Relaxed structures: K2CAs2

Superlattices of K2CAs2 and Cs2CAs2 were built with (001) interfaces. Each has n planes of K and then n of Cs, and n was varied. Each stands free: its atoms and lattice relaxed, so the two kinds of layer share one in-plane lattice. The two pure crystals are given unstrained, in the same structure.

K2CAs2 (C2/m), unstable to distortion according to a learned potential, relaxed in PBEsol:
{"group": "C2/m", "cell": {"a": 6.944, "b": 6.775, "c": 6.785, "beta": 107.97}, "sites": [["As", "4i", 0.2084, 0, 0.2291], ["C", "2a", 0, 0, 0], ["K", "4i", 0.2149, 0.5, 0.2527]]}

K2CAs2 (C2/m), unstable to distortion according to a learned potential, relaxed in r2SCAN+D3(BJ):
{"group": "C2/m", "cell": {"a": 6.932, "b": 6.787, "c": 6.789, "beta": 108.46}, "sites": [["As", "4i", 0.2081, 0, 0.2302], ["C", "2a", 0, 0, 0], ["K", "4i", 0.2129, 0.5, 0.2523]]}

CsKCAs2 (Cm), 1 + 1 superlattice, unstable to distortion according to a learned potential, relaxed in PBEsol:
{"group": "Cm", "cell": {"a": 7.4, "b": 7.125, "c": 6.944, "beta": 105.83}, "sites": [["As", "2a", 0.1753, 0, 0.2218], ["As", "2a", 0.3058, 0.5, 0.7753], ["C", "2a", 0.4902, 0.5, 0.9977], ["Cs", "2a", 0.3086, 0, 0.7513], ["K", "2a", 0.2201, 0.5, 0.2539]]}

CsKCAs2 (Cm), 1 + 1 superlattice, unstable to distortion according to a learned potential, relaxed in r2SCAN:
{"group": "Cm", "cell": {"a": 7.537, "b": 7.245, "c": 7.034, "beta": 106.36}, "sites": [["As", "2a", 0.17, 0, 0.2197], ["As", "2a", 0.3085, 0.5, 0.7754], ["C", "2a", 0.489, 0.5, 0.9966], ["Cs", "2a", 0.3107, 0, 0.7544], ["K", "2a", 0.2218, 0.5, 0.254]]}

CsKCAs2 (Cm), 1 + 1 superlattice, unstable to distortion according to a learned potential, relaxed in r2SCAN+D3(BJ):
{"group": "Cm", "cell": {"a": 7.423, "b": 7.172, "c": 6.976, "beta": 106.43}, "sites": [["As", "2a", 0.173, 0, 0.2225], ["As", "2a", 0.3081, 0.5, 0.7728], ["C", "2a", 0.4899, 0.5, 0.9969], ["Cs", "2a", 0.3126, 0, 0.7544], ["K", "2a", 0.2164, 0.5, 0.2535]]}

CsKCAs2 (C2/m), 2 + 2 superlattice, unstable to distortion according to a learned potential, relaxed in PBEsol:
{"group": "C2/m", "cell": {"a": 7.309, "b": 7.165, "c": 13.799, "beta": 104.16}, "sites": [["As", "4i", 0.0686, 0.5, 0.386], ["As", "4i", 0.093, 0, 0.8932], ["C", "2a", 0, 0, 0], ["C", "2d", 0, 0.5, 0.5], ["Cs", "4i", 0.0606, 0, 0.3722], ["K", "4i", 0.0992, 0.5, 0.8749]]}

CsKCAs2 (C2/m), 2 + 2 superlattice, unstable to distortion according to a learned potential, relaxed in r2SCAN:
{"group": "C2/m", "cell": {"a": 7.424, "b": 7.288, "c": 13.969, "beta": 104.05}, "sites": [["As", "4i", 0.064, 0.5, 0.3867], ["As", "4i", 0.0914, 0, 0.8948], ["C", "2a", 0, 0, 0], ["C", "2d", 0, 0.5, 0.5], ["Cs", "4i", 0.0584, 0, 0.3722], ["K", "4i", 0.1, 0.5, 0.8751]]}

CsKCAs2 (C2/m), 2 + 2 superlattice, unstable to distortion according to a learned potential, relaxed in r2SCAN+D3(BJ):
{"group": "C2/m", "cell": {"a": 7.333, "b": 7.211, "c": 13.795, "beta": 103.5}, "sites": [["As", "4i", 0.0651, 0.5, 0.3852], ["As", "4i", 0.0953, 0, 0.8941], ["C", "2a", 0, 0, 0], ["C", "2d", 0, 0.5, 0.5], ["Cs", "4i", 0.0585, 0, 0.3721], ["K", "4i", 0.0968, 0.5, 0.8747]]}

CsKCAs2 (Cm), 3 + 3 superlattice, unstable to distortion according to a learned potential, relaxed in HSE06:
{"group": "Cm", "cell": {"a": 7.48, "b": 7.316, "c": 20.48, "beta": 93.38}, "sites": [["As", "2a", 0.0612, 0.5, 0.7464], ["As", "2a", 0.1166, 0, 0.9356], ["As", "2a", 0.2133, 0, 0.3937], ["As", "2a", 0.2762, 0.5, 0.5986], ["As", "2a", 0.3673, 0.5, 0.0761], ["As", "2a", 0.448, 0, 0.25], ["C", "2a", 0.1691, 0.5, 0.6727], ["C", "2a", 0.3286, 0, 0.3214], ["C", "2a", 0.4934, 0.5, 0.0063], ["Cs", "2a", 0.0637, 0, 0.757], ["Cs", "2a", 0.2147, 0.5, 0.4124], ["Cs", "2a", 0.2809, 0, 0.5812], ["K", "2a", 0.1426, 0.5, 0.9221], ["K", "2a", 0.3555, 0, 0.0845], ["K", "2a", 0.4689, 0.5, 0.2421]]}

CsKCAs2 (Cm), 3 + 3 superlattice, unstable to distortion according to a learned potential, relaxed in PBEsol:
{"group": "Cm", "cell": {"a": 7.292, "b": 7.153, "c": 20.084, "beta": 93.33}, "sites": [["As", "2a", 0.0562, 0.5, 0.748], ["As", "2a", 0.117, 0, 0.9337], ["As", "2a", 0.2136, 0, 0.3952], ["As", "2a", 0.2804, 0.5, 0.5971], ["As", "2a", 0.3584, 0.5, 0.0774], ["As", "2a", 0.4595, 0, 0.2488], ["C", "2a", 0.1686, 0.5, 0.6728], ["C", "2a", 0.3342, 0, 0.3215], ["C", "2a", 0.4895, 0.5, 0.0061], ["Cs", "2a", 0.0647, 0, 0.7563], ["Cs", "2a", 0.2192, 0.5, 0.4141], ["Cs", "2a", 0.2801, 0, 0.5806], ["K", "2a", 0.1348, 0.5, 0.9214], ["K", "2a", 0.3558, 0, 0.0841], ["K", "2a", 0.4679, 0.5, 0.243]]}

CsKCAs2 (Cm), 3 + 3 superlattice, unstable to distortion according to a learned potential, relaxed in r2SCAN:
{"group": "Cm", "cell": {"a": 7.408, "b": 7.276, "c": 20.34, "beta": 93.47}, "sites": [["As", "2a", 0.0619, 0.5, 0.7479], ["As", "2a", 0.1155, 0, 0.935], ["As", "2a", 0.2153, 0, 0.3939], ["As", "2a", 0.275, 0.5, 0.5981], ["As", "2a", 0.3641, 0.5, 0.0767], ["As", "2a", 0.4521, 0, 0.249], ["C", "2a", 0.1685, 0.5, 0.6732], ["C", "2a", 0.3318, 0, 0.321], ["C", "2a", 0.4914, 0.5, 0.0063], ["Cs", "2a", 0.0677, 0, 0.7564], ["Cs", "2a", 0.2199, 0.5, 0.4133], ["Cs", "2a", 0.2767, 0, 0.5806], ["K", "2a", 0.1367, 0.5, 0.9218], ["K", "2a", 0.358, 0, 0.0841], ["K", "2a", 0.4653, 0.5, 0.2427]]}

CsKCAs2 (Cm), 3 + 3 superlattice, unstable to distortion according to a learned potential, relaxed in r2SCAN+D3(BJ):
{"group": "Cm", "cell": {"a": 7.317, "b": 7.195, "c": 20.123, "beta": 92.98}, "sites": [["As", "2a", 0.0561, 0.5, 0.7496], ["As", "2a", 0.1164, 0, 0.9344], ["As", "2a", 0.2195, 0, 0.3938], ["As", "2a", 0.2722, 0.5, 0.5978], ["As", "2a", 0.3591, 0.5, 0.0777], ["As", "2a", 0.4632, 0, 0.2477], ["C", "2a", 0.1637, 0.5, 0.6738], ["C", "2a", 0.3393, 0, 0.3203], ["C", "2a", 0.4894, 0.5, 0.0066], ["Cs", "2a", 0.0639, 0, 0.7563], ["Cs", "2a", 0.2255, 0.5, 0.4141], ["Cs", "2a", 0.2728, 0, 0.5796], ["K", "2a", 0.1314, 0.5, 0.9219], ["K", "2a", 0.3593, 0, 0.0839], ["K", "2a", 0.4682, 0.5, 0.2428]]}

CsKCAs2 (C2/m), 4 + 4 superlattice, unstable to distortion according to a learned potential, relaxed in HSE06:
{"group": "C2/m", "cell": {"a": 7.484, "b": 7.321, "c": 27.255, "beta": 91.68}, "sites": [["As", "4i", 0.0047, 0.5, 0.8126], ["As", "4i", 0.0117, 0, 0.6708], ["As", "4i", 0.2288, 0.5, 0.5654], ["As", "4i", 0.2451, 0, 0.0764], ["C", "4i", 0.1284, 0, 0.3823], ["C", "4i", 0.1301, 0.5, 0.868], ["Cs", "4i", 0.0047, 0, 0.805], ["Cs", "4i", 0.236, 0.5, 0.0633], ["K", "4i", 0.0419, 0.5, 0.6812], ["K", "4i", 0.2148, 0, 0.5592]]}

CsKCAs2 (C2/m), 4 + 4 superlattice, unstable to distortion according to a learned potential, relaxed in PBEsol:
{"group": "C2/m", "cell": {"a": 7.307, "b": 7.159, "c": 26.71, "beta": 91.33}, "sites": [["As", "4i", 0.0013, 0.5, 0.8118], ["As", "4i", 0.0112, 0, 0.6726], ["As", "4i", 0.2211, 0.5, 0.5647], ["As", "4i", 0.2419, 0, 0.0748], ["C", "4i", 0.13, 0.5, 0.8683], ["C", "4i", 0.1322, 0, 0.3817], ["Cs", "4i", 0.007, 0, 0.8059], ["Cs", "4i", 0.2383, 0.5, 0.063], ["K", "4i", 0.0336, 0.5, 0.6821], ["K", "4i", 0.2159, 0, 0.5596]]}

CsKCAs2 (C2/m), 4 + 4 superlattice, unstable to distortion according to a learned potential, relaxed in r2SCAN:
{"group": "C2/m", "cell": {"a": 7.418, "b": 7.282, "c": 27.058, "beta": 91.48}, "sites": [["As", "4i", 0.0054, 0.5, 0.8116], ["As", "4i", 0.0108, 0, 0.6714], ["As", "4i", 0.2261, 0.5, 0.565], ["As", "4i", 0.2469, 0, 0.0758], ["C", "4i", 0.1293, 0.5, 0.8678], ["C", "4i", 0.13, 0, 0.3822], ["Cs", "4i", 0.0088, 0, 0.8055], ["Cs", "4i", 0.2409, 0.5, 0.0631], ["K", "4i", 0.036, 0.5, 0.6814], ["K", "4i", 0.2176, 0, 0.5593]]}

CsKCAs2 (C2/m), 4 + 4 superlattice, unstable to distortion according to a learned potential, relaxed in r2SCAN+D3(BJ):
{"group": "C2/m", "cell": {"a": 7.331, "b": 7.204, "c": 26.796, "beta": 91.97}, "sites": [["As", "4i", 0.0011, 0.5, 0.1896], ["As", "4i", 0.0122, 0, 0.6718], ["As", "4i", 0.2206, 0.5, 0.5645], ["As", "4i", 0.2498, 0.5, 0.9245], ["C", "4i", 0.1241, 0.5, 0.8674], ["C", "4i", 0.132, 0, 0.3823], ["Cs", "4i", 0.0045, 0, 0.8055], ["Cs", "4i", 0.2453, 0.5, 0.0626], ["K", "4i", 0.0305, 0.5, 0.6813], ["K", "4i", 0.2183, 0, 0.5593]]}

Cs2CAs2 (C2/m), unstable to distortion according to a learned potential, relaxed in PBEsol:
{"group": "C2/m", "cell": {"a": 7.508, "b": 7.42, "c": 7.185, "beta": 106.16}, "sites": [["As", "4i", 0.1825, 0, 0.2168], ["C", "2a", 0, 0, 0], ["Cs", "4i", 0.196, 0.5, 0.2538]]}

Cs2CAs2 (C2/m), unstable to distortion according to a learned potential, relaxed in r2SCAN:
{"group": "C2/m", "cell": {"a": 7.653, "b": 7.565, "c": 7.308, "beta": 106.42}, "sites": [["As", "4i", 0.1779, 0, 0.214], ["C", "2a", 0, 0, 0], ["Cs", "4i", 0.195, 0.5, 0.2535]]}

Cs2CAs2 (C2/m), unstable to distortion according to a learned potential, relaxed in r2SCAN+D3(BJ):
{"group": "C2/m", "cell": {"a": 7.577, "b": 7.488, "c": 7.24, "beta": 106.37}, "sites": [["As", "4i", 0.179, 0, 0.2161], ["C", "2a", 0, 0, 0], ["Cs", "4i", 0.1927, 0.5, 0.2539]]}
